Crystal record: YbSiCO (P3m1)

YbSiCO was built from EuSiCO (P3m1; itself made from GaN by substitution) by replacing Eu by Yb.

PBEsol: plane-wave DFT (VASP), gave the structure

Computing times, on virtual CPUs of a shared server
Method | k-points | One run
PBEsol (VASP) | 11×11×6 | 38 s on 1 CPU
One run is the wall time to compute the 4-atom cell from scratch, at fixed geometry with those k-points, plus any analysis of its bands, orbitals and charges, which differs between methods.

A machine-learned potential finds that this structure, once disturbed, distorts and gains at least 439 meV per atom. The density of states is a broadened average over interpolated bands, and can be 20% or more from the value at the Fermi level itself. In a related crystal, the mean Fermi velocity still moved on a denser k-mesh. The formation energy's elemental references include diamond-cubic C. PBEsol: The 4f electrons are frozen in the core as in Yb2+, so there are no 4f levels or moments; without U the 4f levels lie too near the Fermi level. PBEsol (VASP): With the Yb_2 pseudopotential, volumes can be far from those in all-electron runs with the same functional: YbO's is 5% smaller and YbF2's over 10% smaller, while YbS's is 4% larger. The Fermi velocity is from interpolated bands, which at times puts it 10 to 20% too low.

The crystal is trigonal (P3m1). Its primitive cell in extended XYZ format, in Å:
4
Lattice="3.4403 0 0 -1.7202 2.9794 0 0 0 5.8093" pbc="T T T"
C 0 0 4.748
O 1.72 0.993 2.363
Si 0 0 3.039
Yb 1.72 0.993 0.016

Property | PBEsol
Formation energy (eV/atom) | −0.252
Volume per atom (Å³) | 14.89
Density of states at E_F (states/eV per atom) | 0.79
Mean Fermi velocity (10⁵ m/s) | 1.8

It has no band gap in PBEsol, and the states at the Fermi level are mainly C p and Yb d. The machine-learned potential MACE-MPA-0 has no result, as it relaxes the parent to another structure.